Relaxed structures: Pb3SnTi2O9

In Pb3SnTi2O9, every Ti atom was replaced by Nb, Ru or Hf. Each began in the structure of Pb3SnTi2O9, and the atoms and the lattice relaxed within its symmetry.

Pb3SnHf2O9 (P4/mmm), unstable to distortion according to a learned potential, relaxed in PBEsol (VASP):
{"group": "P4/mmm", "cell": {"a": 4.105, "c": 12.237}, "sites": [["Hf", "2h", 0.5, 0.5, 0.1671], ["O", "1c", 0.5, 0.5, 0], ["O", "2e", 0, 0.5, 0.5], ["O", "2h", 0.5, 0.5, 0.3349], ["O", "4i", 0, 0.5, 0.1666], ["Pb", "1a", 0, 0, 0], ["Pb", "2g", 0, 0, 0.3356], ["Sn", "1d", 0.5, 0.5, 0.5]]}
